Relaxed structures: Hf2TiS6

In Hf2TiS6, one S atom in 18 (next to 2 Hf and 1 Ti) was replaced by Cl or I. All runs used one cell of 27 atoms, in which the atoms and the lattice relaxed.

Cl substituting for S (next to 2 Hf and 1 Ti) in Hf2TiS6 (C2/m), 1 in 18, relaxed in PBE+D3(BJ) (VASP):
27
Lattice="-2.2578 0 8.0534 -6.4866 -5.279 -0.0653 6.4866 -5.279 0.0653" pbc="T T T"
S -4.782 -5.308 0.228
S 1.703 -7.039 0.267
S 1.705 -3.49 0.293
Hf -2.452 -8.81 1.325
Hf -2.452 -5.267 1.325
Hf -2.49 -1.76 1.362
S -0.291 -1.76 2.54
S -0.29 -8.771 2.553
S -0.29 -5.306 2.553
S -3.348 -7.039 2.928
S -3.311 -3.531 2.943
S 3.176 -5.267 3.008
Ti -1.26 -7.039 3.958
Ti -1.134 -3.516 4.03
Ti -1.134 -0.003 4.03
S -5.418 -5.249 5.039
Cl 1.093 -7.039 5.129
S 1.068 -3.549 5.104
S -1.952 -8.78 5.519
S -1.952 -5.298 5.519
S -1.949 -1.76 5.52
Hf -6.29 -3.585 6.707
Hf 0.276 -1.76 6.669
Hf 0.196 -5.213 6.773
S -3.94 -7.039 7.76
S 2.519 -5.287 7.819
S -3.968 -3.512 7.754

I substituting for S (next to 2 Hf and 1 Ti) in Hf2TiS6 (C2/m), 1 in 18, relaxed in PBE+D3(BJ) (VASP):
27
Lattice="-2.3473 0 8.1507 -6.5809 -5.3081 -0.0206 6.5809 -5.3081 0.0206" pbc="T T T"
S 1.744 -7.077 0.257
S -4.856 -5.36 0.273
S 1.725 -3.487 0.294
Hf -2.513 -8.848 1.364
Hf -2.513 -5.307 1.364
Hf -2.516 -1.769 1.382
S -0.353 -8.837 2.581
S -0.353 -5.318 2.581
S -0.33 -1.769 2.586
S -3.416 -7.077 2.961
S 3.237 -5.296 2.987
S -3.344 -3.551 2.966
Ti -1.321 -7.077 4.004
Ti -1.17 -3.534 4.073
Ti -1.17 -0.005 4.073
I 1.335 -7.077 5.029
S -5.575 -5.291 5.167
S 1.006 -3.556 5.188
S -2.002 -8.828 5.563
S -2.002 -5.327 5.563
S -1.984 -1.769 5.568
Hf 0.221 -1.769 6.751
Hf 0.104 -5.217 6.881
Hf -6.477 -3.63 6.86
S -4.087 -7.077 7.889
S 2.46 -5.299 7.914
S -4.121 -3.548 7.894
